Relaxed structures from a DFT study of In on Dy's site in Dy2O3 (Ia-3)

They can include metastable forms and reference structures, such as a clean host or a free molecule. Learned potentials proposed many of the starting structures, and made any amorphous part.

A periodic cell (Dy31InO48), relaxed in DD-RSH-CAM:
80
Lattice="0 0 -10.5989 0 10.5989 0 10.5989 0 0" pbc="T T T"
Dy 7.973 2.279 -10.59
Dy 2.637 2.976 -10.585
O 3.819 1.376 -9.552
O 6.809 3.921 -9.558
O 1.496 6.689 -9.558
O 9.152 9.263 -9.63
O 9.625 1.447 -9.264
O 1.047 3.82 -9.225
O 6.35 6.804 -9.237
O 4.229 9.104 -9.233
O 1.335 9.626 -9.155
O 6.687 1.042 -9.104
O 3.928 4.254 -9.102
O 9.229 6.366 -9.109
Dy 5.306 2.652 -8.292
Dy 0.009 7.974 -8.323
Dy 2.976 0.015 -7.964
Dy 7.613 5.306 -7.956
Dy 8.318 10.584 -7.978
Dy 2.309 5.307 -7.949
Dy 0.016 2.638 -7.624
Dy 5.295 7.955 -7.618
O 1.376 1.047 -6.781
O 9.232 4.246 -6.807
O 3.924 6.354 -6.795
O 6.676 9.557 -6.811
O 4.252 1.499 -6.672
O 6.352 3.806 -6.676
O 1.041 6.81 -6.681
O 9.556 9.103 -6.691
O 9.104 1.368 -6.371
O 6.79 6.672 -6.354
O 3.793 9.234 -6.355
O 1.499 3.929 -6.348
Dy 5.298 -0.001 -5.3
Dy 10.597 0.001 -5.302
Dy 2.65 2.31 -5.293
Dy 7.953 2.982 -5.307
Dy -0.001 5.3 -5.302
Dy 5.297 5.298 -5.303
Dy 2.643 7.615 -5.296
Dy 7.947 8.289 -5.313
O 9.096 6.67 -4.255
O 6.804 1.364 -4.249
O 3.805 3.925 -4.248
O 1.491 9.231 -4.234
O 1.041 1.496 -3.913
O 9.555 3.789 -3.924
O 4.245 6.791 -3.929
O 6.346 9.096 -3.931
O 3.919 1.043 -3.791
O 6.673 4.247 -3.81
O 1.364 6.352 -3.796
O 9.22 9.549 -3.822
Dy 5.305 2.645 -2.987
Dy 10.584 7.96 -2.979
Dy 8.288 5.288 -2.652
Dy 2.278 0.011 -2.626
Dy 2.983 5.293 -2.648
Dy 7.621 10.585 -2.642
Dy 10.585 2.624 -2.282
Dy 5.287 7.947 -2.312
O 1.368 4.231 -1.495
O 6.669 6.346 -1.504
O 3.91 9.557 -1.499
O 9.261 0.972 -1.449
O 6.365 1.492 -1.37
O 4.245 3.792 -1.368
O 9.548 6.78 -1.38
O 0.97 9.152 -1.339
O 6.778 9.222 -1.052
O 1.445 1.337 -0.975
O 9.102 3.91 -1.043
O 3.788 6.676 -1.044
In -0.001 0.001 -0.003
Dy -0.001 5.301 -0.003
Dy 5.299 5.298 -0.004
Dy 7.959 7.622 -0.016
Dy 2.623 8.319 -0.017
Dy 5.298 10.597 -0.001

A periodic cell (Dy31InO48, charge -1, net moment 1 μB), relaxed in DD-RSH-CAM:
80
Lattice="0 0 -10.5989 0 10.5989 0 10.5989 0 0" pbc="T T T"
Dy 7.966 7.614 -10.595
Dy 2.649 8.29 -10.594
Dy 5.311 10.595 -10.597
O 6.801 3.924 -9.555
O 1.508 6.66 -9.556
O 3.814 1.37 -9.548
O 9.065 9.194 -9.493
O 9.528 1.516 -9.214
O 1.061 3.801 -9.225
O 6.353 6.788 -9.227
O 4.278 9.105 -9.224
O 6.673 1.04 -9.101
O 3.94 4.251 -9.098
O 9.238 6.326 -9.106
O 1.394 9.515 -9.079
Dy 5.311 2.642 -8.293
Dy 0.005 7.962 -8.294
Dy 8.303 0.001 -7.96
Dy 2.315 5.298 -7.953
Dy 7.621 5.292 -7.957
Dy 2.988 10.592 -7.958
Dy 0.006 2.638 -7.62
Dy 5.315 7.953 -7.611
O 1.383 1.048 -6.795
O 9.236 4.249 -6.794
O 3.94 6.343 -6.798
O 6.68 9.552 -6.79
O 4.264 1.498 -6.669
O 6.356 3.798 -6.669
O 1.053 6.788 -6.672
O 9.57 9.1 -6.658
O 9.117 1.371 -6.331
O 1.511 3.927 -6.345
O 6.808 6.665 -6.347
O 3.814 9.223 -6.347
Dy 2.655 2.302 -5.298
Dy 7.966 2.985 -5.294
Dy 0.009 5.297 -5.301
Dy 5.309 5.296 -5.299
Dy 2.652 7.608 -5.304
Dy 7.964 8.29 -5.302
Dy 0.009 10.597 -5.297
Dy 5.307 10.595 -5.299
O 6.8 1.369 -4.256
O 3.81 3.927 -4.252
O 9.105 6.664 -4.256
O 1.502 9.225 -4.27
O 1.052 1.494 -3.936
O 9.565 3.806 -3.928
O 4.262 6.795 -3.93
O 6.353 9.092 -3.932
O 3.937 1.04 -3.808
O 6.678 4.249 -3.801
O 1.382 6.34 -3.808
O 9.234 9.545 -3.804
Dy 5.304 2.639 -2.988
Dy 0.014 7.953 -2.982
Dy 7.627 0.001 -2.643
Dy 2.998 5.302 -2.643
Dy 8.303 5.294 -2.644
Dy 2.314 10.591 -2.634
Dy 0.014 2.636 -2.305
Dy 5.307 7.951 -2.305
O 9.207 1.104 -1.544
O 1.384 4.265 -1.491
O 6.677 6.34 -1.504
O 3.951 9.558 -1.496
O 6.338 1.49 -1.371
O 4.262 3.802 -1.373
O 9.558 6.792 -1.375
O 1.117 9.051 -1.402
O 1.53 1.382 -1.081
O 6.804 9.221 -1.05
O 9.113 3.938 -1.038
O 3.819 6.667 -1.043
Dy 7.975 2.302 -0.005
Dy 2.651 2.975 -0.004
Dy 0.011 5.299 0
Dy 5.31 5.294 -0.001
In 10.593 10.58 -0.014

A periodic cell (Dy31InO48, charge -2), relaxed in DD-RSH-CAM:
80
Lattice="0 0 -10.5989 0 10.5989 0 10.5989 0 0" pbc="T T T"
Dy 5.333 0 -10.574
Dy 0.034 5.322 -10.596
Dy 7.978 7.617 -10.592
Dy 2.692 8.268 -10.562
O 3.808 1.368 -9.536
O 6.802 3.921 -9.549
O 1.527 6.657 -9.526
O 9.496 1.507 -9.226
O 1.071 3.795 -9.229
O 6.343 6.768 -9.226
O 4.309 9.117 -9.195
O 8.85 9.052 -9.228
O 6.671 1.067 -9.082
O 3.941 4.246 -9.102
O 9.255 6.286 -9.1
O 1.384 9.482 -9.087
Dy 5.306 2.644 -8.286
Dy 10.584 7.975 -8.269
Dy 2.323 5.291 -7.951
Dy 7.624 5.288 -7.959
Dy 2.96 10.581 -7.972
Dy 8.282 0.033 -7.918
Dy 10.594 2.624 -7.649
Dy 5.335 7.955 -7.602
O 1.378 1.058 -6.802
O 9.232 4.239 -6.799
O 3.952 6.34 -6.795
O 6.671 9.562 -6.755
O 4.256 1.492 -6.669
O 6.354 3.798 -6.655
O 1.059 6.787 -6.674
O 9.6 9.114 -6.597
O 1.504 3.925 -6.352
O 3.809 9.219 -6.356
O 9.127 1.4 -6.302
O 6.821 6.666 -6.342
Dy 0.011 0.021 -5.276
Dy 2.655 2.308 -5.302
Dy 7.969 2.993 -5.27
Dy 0.005 5.305 -5.316
Dy 5.32 5.306 -5.287
Dy 2.646 7.612 -5.307
Dy 7.972 8.303 -5.29
Dy 5.291 10.59 -5.29
O 6.778 1.369 -4.267
O 3.81 3.939 -4.255
O 9.103 6.666 -4.264
O 1.504 9.243 -4.315
O 1.077 1.512 -3.94
O 9.577 3.842 -3.936
O 4.266 6.81 -3.929
O 6.344 9.091 -3.929
O 3.932 1.043 -3.808
O 6.679 4.252 -3.784
O 1.381 6.329 -3.829
O 9.227 9.562 -3.808
Dy 5.298 2.634 -2.984
Dy 0.015 7.966 -2.978
Dy 7.63 0.005 -2.63
Dy 3.005 5.325 -2.638
Dy 8.318 5.305 -2.635
Dy 2.336 10.567 -2.618
Dy 0.049 2.677 -2.325
Dy 5.32 7.961 -2.291
O 9.05 1.386 -1.777
O 1.402 8.81 -1.559
O 1.413 4.3 -1.477
O 6.681 6.333 -1.504
O 4.016 9.591 -1.48
O 6.293 1.495 -1.352
O 4.254 3.799 -1.376
O 9.573 6.79 -1.378
O 1.535 1.381 -1.121
O 9.128 4.002 -1.003
O 3.858 6.659 -1.031
O 6.804 9.218 -1.032
In 10.362 10.352 -0.228
Dy 7.989 2.325 -0.028
Dy 2.639 2.95 -0.015
Dy 5.32 5.279 -0.004

A periodic cell (Dy31InO48, charge +1, net moment 1 μB), relaxed in DD-RSH-CAM:
80
Lattice="0 0 -10.5989 0 10.5989 0 10.5989 0 0" pbc="T T T"
Dy 7.952 2.3 -10.593
Dy 2.642 2.968 -10.587
In 10.563 0.098 -10.506
Dy 2.712 8.288 -10.543
O 3.816 1.374 -9.552
O 6.807 3.929 -9.557
O 1.507 6.697 -9.561
O 9.158 9.294 -9.627
O 9.594 1.493 -9.238
O 1.049 3.815 -9.233
O 6.352 6.814 -9.244
O 4.248 9.104 -9.217
O 1.343 9.636 -9.19
O 6.681 1.045 -9.109
O 3.925 4.251 -9.115
O 9.234 6.379 -9.122
Dy 5.308 2.659 -8.292
Dy 0.011 7.978 -8.325
Dy 2.981 0.025 -7.954
Dy 8.305 0 -7.961
Dy 2.315 5.31 -7.958
Dy 7.617 5.312 -7.962
Dy 0.015 2.652 -7.615
Dy 5.304 7.947 -7.606
O 1.376 1.048 -6.785
O 9.232 4.246 -6.816
O 3.924 6.356 -6.794
O 6.675 9.562 -6.811
O 4.254 1.506 -6.675
O 6.352 3.811 -6.677
O 1.044 6.819 -6.682
O 9.563 9.11 -6.691
O 9.114 1.367 -6.357
O 1.51 3.933 -6.364
O 6.793 6.677 -6.359
O 3.788 9.241 -6.344
Dy 5.315 0.009 -5.315
Dy 10.597 0.011 -5.3
Dy 2.662 2.337 -5.317
Dy 7.953 2.985 -5.313
Dy 0.005 5.276 -5.33
Dy 5.303 5.303 -5.305
Dy 2.656 7.609 -5.294
Dy 7.931 8.3 -5.327
O 9.089 6.656 -4.283
O 6.809 1.368 -4.246
O 3.816 3.928 -4.249
O 1.498 9.225 -4.153
O 1.069 1.511 -3.924
O 9.561 3.783 -3.928
O 4.245 6.786 -3.924
O 6.338 9.105 -3.932
O 3.928 1.056 -3.794
O 6.683 4.256 -3.809
O 1.361 6.325 -3.823
O 9.215 9.544 -3.838
Dy 10.535 7.893 -3.092
Dy 5.324 2.664 -2.991
Dy 2.359 0.069 -2.695
Dy 8.285 5.28 -2.66
Dy 2.982 5.286 -2.648
Dy 7.625 10.583 -2.639
Dy 10.579 2.617 -2.295
Dy 5.288 7.943 -2.316
O 1.369 4.197 -1.501
O 6.689 6.356 -1.507
O 3.852 9.537 -1.484
O 9.264 0.974 -1.424
O 6.362 1.494 -1.375
O 4.246 3.786 -1.371
O 9.601 6.828 -1.388
O 0.835 9.051 -1.255
O 9.104 3.924 -1.05
O 6.758 9.228 -1.054
O 1.448 1.248 -0.987
O 3.801 6.669 -1.037
Dy 5.303 0.015 0
Dy 0.011 5.3 -0.006
Dy 5.311 5.291 -0.009
Dy 7.963 7.641 -0.022
